Crystal record: Sb2Ga2SSe5 (Cm)

This crystal was modelled from In2Ga2SSe5 (Cm; itself made from In2Se3 by substitution) by replacing In by Sb.

How was it computed?
The geometry is from rev-vdW-DF2 (VASP, 450 eV cutoff) under symmetry constraints. Values from the machine-learned potential PET-MAD-S 1.6+D3(BJ) and r2SCAN+D3(BJ) (VASP) follow a separate relaxation.

Computing times, on virtual CPUs of a shared Intel Xeon server
Method | k-points | One run
rev-vdW-DF2 (VASP) | 6×4×6 | 2.2 min on 4 CPUs
r2SCAN+D3(BJ) (VASP) | 6×4×6 | 3.1 min on 4 CPUs
MS1 (VASP) | 6×4×6 | 4.7 min on 2 CPUs
PET-MAD-S 1.6+D3(BJ) | n/a | under 1 s on 1 CPU
One run is the wall time to compute the 10-atom cell from scratch, at fixed geometry with those k-points, plus any analysis of its bands, orbitals and charges, which differs between methods.

Spin-orbit coupling is left out of the properties listed below, though the crystal holds Sb. The formation energy's elemental references include the S8 molecule.

Where are the atoms?
data_Sb2Ga2SSe5
_symmetry_space_group_name_H-M 'Cm'
_symmetry_Int_Tables_number 8
_cell_length_a 19.724
_cell_length_b 3.783
_cell_length_c 6.898
_cell_angle_alpha 90
_cell_angle_beta 107.39
_cell_angle_gamma 90
loop_
_atom_site_label
_atom_site_fract_x
_atom_site_fract_y
_atom_site_fract_z
S1 0.0071 0 0.9678
Ga1 0.1039 0 0.4673
Ga2 0.5944 0 0.9561
Se1 0.1634 0 0.8415
Se2 0.3195 0 0.6579
Se3 0.5091 0 0.4776
Se4 0.6637 0 0.3298
Se5 0.8228 0 0.1563
Sb1 0.4096 0 0.0719
Sb2 0.9064 0 0.5739

What is known of its stability?
At 0 K, PET-MAD-S 1.6+D3(BJ) finds almost no stiffness against one strain.

What does the calculation predict?
Property | rev-vdW-DF2 | PET-MAD-S 1.6+D3(BJ) | r2SCAN+D3(BJ)
Band gap (eV) | 0.00 | n/a | 0.32
Formation energy (eV/atom) | −0.367 | −0.438 | −0.415
Volume per atom (Å³) | 24.56 | 24.07 | 24.29
Harmonic-mean hole mass (m_e) | n/a | n/a | 0.44

It has no band gap in rev-vdW-DF2.